Computed properties of ScPdAs (F-43m)

ScPdAs was built from ScPdSb (F-43m) by replacing Sb by As.

We optimised the atoms and lattice with plane-wave r2SCAN in VASP, keeping the symmetry. We then ran the hybrid HSE06 (VASP) on the result. For comparison we relaxed it with PBEsol (Quantum ESPRESSO).

Computing times, on virtual CPUs of a shared Intel Xeon server
Method | k-points | One run
r2SCAN (VASP) | 8×8×8 | not given
PBEsol (Quantum ESPRESSO) | 8×8×8 | 56 s on 1 CPU
mBJ (VASP) | 8×8×8 | not given
mBEEF (VASP) | 8×8×8 | not given
HSE06 (VASP) | 5×5×5 | not given
r2SCANh (VASP) | 5×5×5 | not given
PBEsol+DMFT (w2dynamics) | 18×18×18 | not given
One run is the wall time to compute the 3-atom cell from scratch, at fixed geometry with those k-points, plus any analysis of its bands, orbitals and charges, which differs between methods. DMFT's k-points and times are for primitive cells, which can have fewer atoms, and one run covers its bands and all the iterations of its loop.

A mobility here is the drift mobility that phonons alone allow, with no impurities, defects or alloy disorder; a Hall mobility can be 0.6 to 2 times that. It is from the Boltzmann equation at the r2SCAN geometry, with bands fitted to a separate HSE06 run and spin–orbit coupling added. The phonons and couplings are PBEsol's, as the program for them takes no meta-GGA. The phonons are adjusted to match the speeds of sound and zone-centre vibrations of r2SCAN (VASP), and PBEsol's permittivity is lowered by a rule tuned to measured ones. In tests with r2SCAN the mobility was 0.7 to 1.2 times the highest measured one for the purest crystals (Si, Ge, GaAs and InP). Across 33 crystals this ratio was typically 1.3, as it was with PBEsol, and between 0.8 and 5 in four cases out of five. A change of under about 10% can be numerical.

The crystal is cubic (F-43m). Its primitive cell in POSCAR format:
ScPdAs
1.0
0 3.052 3.052
3.052 0 3.052
3.052 3.052 0
Sc Pd As
1 1 1
Direct
0 0 0
0.75 0.75 0.75
0.5 0.5 0.5

At 0 K, r2SCAN finds no imaginary vibration at the zone centre.

Property | Method and value
Band gap (eV) | r2SCAN gives 0.56, HSE06 gives 0.78, PBEsol gives 0.50
Formation energy (eV/atom) | r2SCAN gives −1.152, PBEsol gives −1.063
Volume per atom (Å³) | r2SCAN gives 18.95, PBEsol gives 18.51
Electron mobility at 300 K (mean over directions), in cm²/(V s) | r2SCAN gives 70.1

In r2SCAN the gap is indirect; the valence edge is mainly Sc d and Pd p; the conduction edge is mainly Sc d and Pd d. Dynamical mean-field theory (PBEsol+DMFT in w2dynamics; U = 5.1 eV and J = 0.7 eV on Pd d; a static U of 2 eV on As p) describes the paramagnet at 600 K. Such results depend on U and J, and a gap is typically 0.6 eV off. The paramagnet is an insulator, whose states are 11% Pd d just below the gap and 11% just above. It has a gap of about 0.5 eV and no large unscreened d moment.